Relaxed structures: CdZnSeS

In CdZnSeS, every S atom was replaced by O or Te. Each began in the structure of CdZnSeS, and the atoms and the lattice relaxed within its symmetry.

CdZnTeSe (I212121), relaxed in PBE (GPAW):
{"group": "I2_12_12_1", "cell": {"a": 6.141, "b": 6.152, "c": 12.426}, "sites": [["Cd", "4a", 0.229, 0, 0.25], ["Se", "4c", 0, 0.25, 0.3862], ["Te", "4c", 0, 0.25, 0.8849], ["Zn", "4b", 0.25, 0.4774, 0.5]]}
